Relaxed structures: LiHSe

In LiHSe, a fraction x of the Li atoms was replaced by Na. Every composition used one cell of 12 atoms with 4 of these sites, and the atoms and the lattice relaxed.

LiHSe (Cc), relaxed in r2SCAN:
{"group": "Cc", "cell": {"a": 5.866, "b": 5.86, "c": 6.381, "beta": 93.59}, "sites": [["H", "4a", 0.0626, 0.4328, 0.6997], ["Li", "4a", 0.001, 0.0185, 0.9987], ["Se", "4a", 0.2392, 0.26, 0.7482]]}

NaLi3H4Se4 (C2), relaxed in PBEsol:
{"group": "C2", "cell": {"a": 13.927, "b": 5.824, "c": 5.9, "beta": 108.37}, "sites": [["H", "4c", 0.0998, 0.9259, 0.0433], ["H", "4c", 0.1058, 0.4291, 0.5481], ["Li", "2b", 0, 0.9731, 0.5], ["Li", "4c", 0.2455, 0.5218, 0.2341], ["Na", "2a", 0, 0.433, 0], ["Se", "4c", 0.129, 0.7651, 0.8804], ["Se", "4c", 0.1395, 0.2461, 0.4142]]}

NaLiH2Se2 (P1), relaxed in r2SCAN:
12
Lattice="-0.3197 6.0818 0.018 0.2634 -0.0051 6.0212 6.926 -3.4046 -3.3257" pbc="T T T"
Se 4.681 1.355 -1.613
H 5.056 2.374 -0.621
Na 6.765 -0.361 -0.517
H 1.245 3.356 -0.452
Li 3.333 -0.176 0.024
Se 4.972 -1.688 1.389
Se 1.82 1.333 1.53
H 5.347 -0.67 2.38
H 1.536 0.312 2.55
Na 6.737 2.677 2.503
Li 3.305 2.863 3.044
Se 1.791 4.371 4.55

NaLiH2Se2 (P1), relaxed in PBEsol:
12
Lattice="-0.3909 5.9769 0.0219 0.2627 -0.004 5.9172 6.9629 -3.4273 -3.2714" pbc="T T T"
Se 4.654 1.282 -1.584
Na 6.765 -0.431 -0.571
H 5.066 2.316 -0.597
H 1.16 3.236 -0.425
Li 3.336 -0.214 0.055
Se 4.981 -1.709 1.364
Se 1.813 1.281 1.506
H 5.393 -0.674 2.35
Na 6.701 2.555 2.399
H 1.487 0.245 2.523
Li 3.272 2.773 3.024
Se 1.749 4.267 4.475

Na3LiH4Se4 (P1), relaxed in PBEsol:
12
Lattice="-0.1736 6.1398 0.028 0.4985 0.0181 6.0663 7.1088 -3.2765 -3.1079" pbc="T T T"
Se 5.079 1.52 -1.575
H 5.072 2.521 -0.48
H 1.294 3.376 -0.497
Na 7.147 -0.044 -0.189
Na 3.587 -0.273 0.098
Se 5.505 -1.709 1.622
Se 2.005 1.521 1.665
H 5.484 -0.646 2.658
H 1.683 0.529 2.724
Li 3.749 2.895 3.113
Se 2.115 4.418 4.542
Na 0.561 0.158 5.988

NaHSe (Cc), relaxed in r2SCAN:
{"group": "Cc", "cell": {"a": 6.169, "b": 6.458, "c": 7.544, "beta": 93.24}, "sites": [["H", "4a", 0.0649, 0.4113, 0.7131], ["Na", "4a", 0.4985, 0.4832, 0.492], ["Se", "4a", 0.2395, 0.2579, 0.7415]]}

NaHSe (Cc), relaxed in PBEsol:
{"group": "Cc", "cell": {"a": 6.054, "b": 6.379, "c": 7.614, "beta": 94.1}, "sites": [["H", "4a", 0.061, 0.4129, 0.7093], ["Na", "4a", 0.0001, 0.0214, 0.9939], ["Se", "4a", 0.2417, 0.2574, 0.7435]]}
